Computed properties of Mg2Ti4CN (P-3m1)

The starting structure is a calculated one from the Open Quantum Materials Database.

Our DFT code relaxed the cell in r2SCAN, with our DFT code's soft PAW datasets, plane waves to 500 eV, Gaussian smearing of 0.1 eV. That geometry also served for the hybrid HSE06 (our DFT code). A copy was also relaxed with PBEsol (our DFT code) and the machine-learned potential PET-MAD-S 1.6.

Computing times, on virtual CPUs of a shared AMD EPYC server
Method | k-points | One run
r2SCAN (our DFT code) | 14×14×3 | 38 s on 1 CPU
r2SCAN (VASP) | 14×14×3 | not given
PBEsol (our DFT code) | 14×14×3 | 42 s on 1 CPU
r2SCAN (our DFT code, second run) | 14×14×3 | 30 s on 1 CPU
HSE06 (our DFT code) | 13×13×3 | 28 s on 8 CPUs
PET-MAD-S 1.6 | n/a | under 1 s on 1 CPU
One run is the wall time to compute the 8-atom cell from scratch, at fixed geometry with those k-points, plus any analysis of its bands, orbitals and charges, which differs between methods.

The formation energy's elemental references include diamond-cubic C. HSE06 tends to make a metal's bands too wide and its moments too large, so a GGA is often nearer to measurement. The density of states is a broadened average over interpolated bands, and can be 20% or more from the value at the Fermi level itself.

The crystal is trigonal (P-3m1). Its primitive cell in extended XYZ format, in Å:
8
Lattice="3.0737 0 0 -1.5369 2.6619 0 0 0 14.6996" pbc="T T T"
C 0 0 0
N 0 0 7.35
Mg 0 1.775 3.716
Mg 1.537 0.887 10.984
Ti 0 1.775 8.437
Ti 1.537 0.887 6.262
Ti 0 1.775 13.572
Ti 1.537 0.887 1.127

At 0 K, PBEsol finds no imaginary vibration at the zone centre.

Formation energy (eV/atom): r2SCAN gives −0.798, PBEsol gives −0.769, PET-MAD-S 1.6 gives −0.823
Volume per atom (Å³): r2SCAN gives 15.03, PBEsol gives 14.76, PET-MAD-S 1.6 gives 14.84
Bulk modulus (GPa): PBEsol gives 107, PET-MAD-S 1.6 gives 104
Density of states at E_F (states/eV per atom): r2SCAN gives 0.61, HSE06 gives 0.43, PBEsol gives 0.71
Shear modulus (GPa): PBEsol gives 62, PET-MAD-S 1.6 gives 67
Debye temperature from elasticity (K): PBEsol gives 548, PET-MAD-S 1.6 gives 568
Highest phonon at Γ (cm⁻¹): PBEsol gives 659, PET-MAD-S 1.6 gives 637

It has no band gap in r2SCAN, and the states at the Fermi level are mainly Ti d. It has none in HSE06 either.